Relaxed structures: Sn2Si4C5Ge

In Sn2Si4C5Ge, one Si atom in 12 (site 1 of 4) was replaced by B or Sb. All runs used one cell of 36 atoms, in which the atoms and the lattice relaxed.

B substituting for Si (site 1 of 4) in Sn2Si4C5Ge (Cm), 1 in 12, relaxed in r2SCAN:
36
Lattice="-6.3095 -4.9035 0.0032 -6.3095 4.9035 0.0032 2.192 0 -7.7625" pbc="T T T"
C -7.875 -0.103 -7.112
C -1.566 1.738 -7.115
C -1.564 -1.634 -7.046
C -4.086 -3.269 -6.559
C -4.086 0 -6.559
C -4.104 3.269 -6.546
Si -9.466 -0.019 -6.061
Si -3.157 1.654 -6.064
Si -3.177 -1.634 -6.043
Sn -6.162 -3.254 -5.741
Sn -6.162 -0.015 -5.741
Sn -6.135 3.269 -5.713
C -6.393 -1.634 -4.371
C -0.07 0.005 -4.384
C -6.38 1.63 -4.381
C -2.8 -1.634 -4.187
C -9.107 0.001 -4.191
C -2.798 1.633 -4.194
Si -8.147 -1.634 -3.684
Si -1.832 0.004 -3.726
Si -8.142 1.63 -3.723
Sn -4.718 -1.634 -3.003
Sn -11.016 -0.02 -2.959
Sn -4.707 1.655 -2.962
C -4.904 -3.257 -1.625
C -4.904 -0.012 -1.625
C -4.773 3.269 -1.517
Ge -1.6 -0.012 -1.396
Ge -7.91 1.647 -1.392
Ge -8.1 -1.634 -1.31
Si -6.501 -3.222 -0.679
Si -6.501 -0.047 -0.679
Si -6.413 3.269 -0.66
B -9.964 -1.634 -0.282
Si -3.632 0.038 -0.278
Si -9.942 1.596 -0.275

B substituting for Si (site 1 of 4) in Sn2Si4C5Ge (Cm), 1 in 12, relaxed in PBEsol:
36
Lattice="-6.2996 -4.8881 0.0039 -6.2996 4.8881 0.0039 2.1895 0 -7.7507" pbc="T T T"
C -7.864 -0.118 -7.103
C -1.564 1.748 -7.107
C -1.563 -1.629 -7.032
C -4.078 -3.26 -6.547
C -4.078 0.001 -6.547
C -4.1 3.259 -6.532
Si -3.155 1.65 -6.053
Si -3.176 -1.629 -6.03
Si -9.454 -0.02 -6.049
Sn -6.149 -3.244 -5.737
Sn -6.149 -0.014 -5.737
Sn -6.124 3.259 -5.71
C -6.377 -1.629 -4.363
C -0.065 0.005 -4.378
C -6.365 1.624 -4.374
C -2.796 -1.629 -4.177
C -9.094 0.001 -4.182
C -2.794 1.629 -4.186
Si -8.134 -1.629 -3.679
Si -1.83 0.004 -3.723
Si -8.13 1.625 -3.719
Sn -4.703 -1.629 -3.002
Sn -10.994 -0.022 -2.956
Sn -4.694 1.651 -2.96
C -4.893 -3.247 -1.628
C -4.893 -0.012 -1.628
C -4.751 3.259 -1.513
Ge -1.602 -0.013 -1.393
Ge -7.901 1.643 -1.389
Ge -8.108 -1.629 -1.303
Si -6.488 -3.204 -0.678
Si -6.488 -0.055 -0.678
Si -6.394 3.259 -0.659
B -9.957 -1.629 -0.263
Si -3.63 0.042 -0.271
Si -9.93 1.587 -0.267

Sb substituting for Si (site 1 of 4) in Sn2Si4C5Ge (Cm), 1 in 12, relaxed in r2SCAN:
36
Lattice="-6.3401 -5.1159 0.0184 -6.3401 5.1159 0.0184 2.2213 0 -7.7936" pbc="T T T"
C -1.573 -1.705 -7.076
C -7.919 0.255 -6.957
C -1.579 1.45 -6.976
C -4.11 -3.394 -6.565
C -4.11 -0.016 -6.565
C -4.039 3.411 -6.574
Si -3.192 -1.705 -6.063
Si -9.541 0.059 -6.023
Si -3.201 1.646 -6.042
Sn -6.148 -3.449 -5.685
Sn -6.148 0.038 -5.685
Sn -6.141 3.411 -5.708
C -6.431 -1.705 -4.449
C -0.064 -0.016 -4.403
C -6.404 1.722 -4.384
C -2.801 -1.705 -4.196
C -9.151 0.01 -4.164
C -2.811 1.696 -4.183
Si -8.2 -1.705 -3.772
Si -1.836 -0.009 -3.72
Si -8.176 1.714 -3.702
Sn -4.743 -1.705 -2.99
Sn -11.072 0.012 -2.96
Sn -4.732 1.693 -2.978
C -5.003 3.411 -1.707
C -4.913 -3.408 -1.641
C -4.913 -0.002 -1.641
Ge -7.754 -1.705 -1.487
Ge -1.603 -0.003 -1.37
Ge -7.943 1.708 -1.351
Si -6.54 -3.446 -0.677
Si -6.54 0.035 -0.677
Si -6.582 3.411 -0.675
Si -3.648 -0.076 -0.271
Si -9.988 1.781 -0.253
Sb -9.884 -1.705 -0.182

Sb substituting for Si (site 1 of 4) in Sn2Si4C5Ge (Cm), 1 in 12, relaxed in PBEsol:
36
Lattice="-6.3316 -5.0963 0.0164 -6.3316 5.0963 0.0164 2.2159 0 -7.781" pbc="T T T"
C -1.575 -1.699 -7.059
C -1.578 1.478 -6.965
C -7.91 0.221 -6.949
C -4.038 3.398 -6.558
C -4.098 -3.384 -6.548
C -4.098 -0.014 -6.548
Si -3.193 -1.699 -6.049
Si -9.537 0.046 -6.013
Si -3.206 1.653 -6.03
Sn -6.133 -3.432 -5.681
Sn -6.133 0.035 -5.681
Sn -6.134 3.398 -5.708
C -6.418 -1.699 -4.437
C -0.066 -0.015 -4.4
C -6.398 1.714 -4.384
C -2.799 -1.699 -4.184
C -9.141 0.008 -4.157
C -2.81 1.691 -4.173
Si -8.197 -1.699 -3.777
Si -1.842 -0.007 -3.724
Si -8.174 1.706 -3.707
Sn -4.731 -1.699 -2.982
Sn -11.059 0.014 -2.966
Sn -4.728 1.685 -2.982
C -5.008 3.398 -1.717
C -4.905 -3.399 -1.641
C -4.905 0.002 -1.641
Ge -7.726 -1.699 -1.494
Ge -1.61 0 -1.372
Ge -7.942 1.698 -1.355
Si -6.523 -3.442 -0.667
Si -6.523 0.044 -0.667
Si -6.578 3.398 -0.67
Si -3.646 -0.068 -0.265
Sb -9.87 -1.699 -0.21
Si -9.978 1.767 -0.248
